Relaxed structures: Mn3Fe3Sn2

In Mn3Fe3Sn2, every Fe atom was replaced by Ni, Cu or Rh. Each began in the structure of Mn3Fe3Sn2, and the atoms and the lattice relaxed within its symmetry.

Mn3Rh3Sn2 (P4mm), held on the lattice of Mn3Fe3Sn2, spin-polarized, relaxed in PBEsol (VASP):
{"group": "P4mm", "cell": {"a": 3.773, "c": 7.478}, "sites": [["Mn", "1b", 0.5, 0.5, 0.4973], ["Mn", "2c", 0, 0.5, 0.2551], ["Rh", "1b", 0.5, 0.5, 0.0203], ["Rh", "2c", 0, 0.5, 0.7413], ["Sn", "1a", 0, 0, 0.4941], ["Sn", "1a", 0, 0, 0.9954]]}
